Relaxed structures: NaBeSb

In strained NaBeSb, one Be atom in 8 was replaced by B, Al or Ga. All runs used one cell of 24 atoms, in which the atoms and the lattice normal to the strained plane relaxed.

NaBeSb (P63/mmc), under -1.6% of biaxial strain in the (0001) plane, relaxed in AM05 (VASP):
{"group": "P6_3/mmc", "cell": {"a": 4.074, "c": 9.356}, "sites": [["Be", "2d", "1/3", "2/3", 0.75], ["Na", "2a", 0, 0, 0], ["Sb", "2c", "1/3", "2/3", 0.25]]}

B substituting for Be in NaBeSb (P63/mmc), under -1.6% of biaxial strain in the (0001) plane, 1 in 8, spin-polarized, relaxed in PBEsol (GPAW):
{"group": "P-6m2", "cell": {"a": 8.148, "c": 9.286}, "sites": [["B", "1b", 0, 0, 0.5], ["Be", "1e", "2/3", "1/3", 0], ["Be", "3j", 0.1669, 0.3338, 0], ["Be", "3k", 0.5012, 0.0025, 0.5], ["Na", "2h", "1/3", "2/3", 0.2445], ["Na", "6n", 0.3318, 0.1659, 0.246], ["Sb", "1a", 0, 0, 0], ["Sb", "1f", "2/3", "1/3", 0.5], ["Sb", "3j", 0.5003, 0.0006, 0], ["Sb", "3k", 0.1614, 0.3227, 0.5]]}

B substituting for Be in NaBeSb (P63/mmc), under -1.6% of biaxial strain in the (0001) plane, 1 in 8, spin-polarized, relaxed in AM05 (VASP):
{"group": "P-6m2", "cell": {"a": 8.148, "c": 9.411}, "sites": [["B", "1b", 0, 0, 0.5], ["Be", "1e", "2/3", "1/3", 0], ["Be", "3j", 0.1669, 0.3337, 0], ["Be", "3k", 0.5012, 0.0024, 0.5], ["Na", "2h", "1/3", "2/3", 0.2444], ["Na", "6n", 0.3323, 0.1661, 0.2458], ["Sb", "1a", 0, 0, 0], ["Sb", "1f", "2/3", "1/3", 0.5], ["Sb", "3j", 0.5003, 0.0005, 0], ["Sb", "3k", 0.1615, 0.3231, 0.5]]}

Al substituting for Be in NaBeSb (P63/mmc), under -1.6% of biaxial strain in the (0001) plane, 1 in 8, spin-polarized, relaxed in PBEsol (GPAW):
{"group": "P-6m2", "cell": {"a": 8.148, "c": 9.368}, "sites": [["Al", "1b", 0, 0, 0.5], ["Be", "1e", "2/3", "1/3", 0], ["Be", "3j", 0.1665, 0.333, 0], ["Be", "3k", 0.5031, 0.0062, 0.5], ["Na", "2h", "1/3", "2/3", 0.2378], ["Na", "6n", 0.3387, 0.1694, 0.2439], ["Sb", "1a", 0, 0, 0], ["Sb", "1f", "2/3", "1/3", 0.5], ["Sb", "3j", 0.5001, 0.0002, 0], ["Sb", "3k", 0.1774, 0.3549, 0.5]]}

Al substituting for Be in NaBeSb (P63/mmc), under -1.6% of biaxial strain in the (0001) plane, 1 in 8, spin-polarized, relaxed in AM05 (VASP):
{"group": "P-6m2", "cell": {"a": 8.148, "c": 9.491}, "sites": [["Al", "1b", 0, 0, 0.5], ["Be", "1e", "2/3", "1/3", 0], ["Be", "3j", 0.1665, 0.333, 0], ["Be", "3k", 0.5032, 0.0063, 0.5], ["Na", "2h", "1/3", "2/3", 0.2375], ["Na", "6n", 0.3384, 0.1692, 0.2439], ["Sb", "1a", 0, 0, 0], ["Sb", "1f", "2/3", "1/3", 0.5], ["Sb", "3j", 0.5001, 0.0002, 0], ["Sb", "3k", 0.1776, 0.3553, 0.5]]}

Ga substituting for Be in NaBeSb (P63/mmc), under -1.6% of biaxial strain in the (0001) plane, 1 in 8, spin-polarized, relaxed in PBEsol (GPAW):
{"group": "P-6m2", "cell": {"a": 8.148, "c": 9.36}, "sites": [["Be", "1e", "2/3", "1/3", 0], ["Be", "3j", 0.1665, 0.3329, 0], ["Be", "3k", 0.5032, 0.0065, 0.5], ["Ga", "1b", 0, 0, 0.5], ["Na", "2h", "1/3", "2/3", 0.2374], ["Na", "6n", 0.3368, 0.1684, 0.2449], ["Sb", "1a", 0, 0, 0], ["Sb", "1f", "2/3", "1/3", 0.5], ["Sb", "3j", 0.5002, 0.0003, 0], ["Sb", "3k", 0.178, 0.3559, 0.5]]}

Ga substituting for Be in NaBeSb (P63/mmc), under -1.6% of biaxial strain in the (0001) plane, 1 in 8, spin-polarized, relaxed in AM05 (VASP):
{"group": "P-6m2", "cell": {"a": 8.148, "c": 9.479}, "sites": [["Be", "1e", "2/3", "1/3", 0], ["Be", "3j", 0.1664, 0.3329, 0], ["Be", "3k", 0.5032, 0.0063, 0.5], ["Ga", "1b", 0, 0, 0.5], ["Na", "2h", "1/3", "2/3", 0.2378], ["Na", "6n", 0.3368, 0.1684, 0.2451], ["Sb", "1a", 0, 0, 0], ["Sb", "1f", "2/3", "1/3", 0.5], ["Sb", "3j", 0.5002, 0.0003, 0], ["Sb", "3k", 0.178, 0.356, 0.5]]}
